Relaxed structures: Ba2PtAuAs2

In Ba2PtAuAs2, a fraction x of the Au atoms was replaced by Li. Every composition used one cell of 12 atoms with 2 of these sites, and the atoms and the lattice relaxed.

Ba2PtAuAs2 (Amm2), relaxed in PBEsol (VASP):
{"group": "Amm2", "cell": {"a": 9.336, "b": 4.396, "c": 7.586}, "sites": [["As", "2a", 0, 0, 0.6664], ["As", "2b", 0.5, 0, 0.9998], ["Au", "2b", 0.5, 0, 0.6661], ["Ba", "4c", 0.2403, 0, 0.3334], ["Pt", "2a", 0, 0, 0.0008]]}

Ba2PtLiAs2 (Amm2), relaxed in PBEsol (VASP):
{"group": "Amm2", "cell": {"a": 9.173, "b": 4.385, "c": 7.584}, "sites": [["As", "2a", 0, 0, "2/3"], ["As", "2b", 0.5, 0, 0.9998], ["Ba", "4c", 0.2514, 0, 0.3332], ["Li", "2b", 0.5, 0, 0.6664], ["Pt", "2a", 0, 0, 0.0006]]}
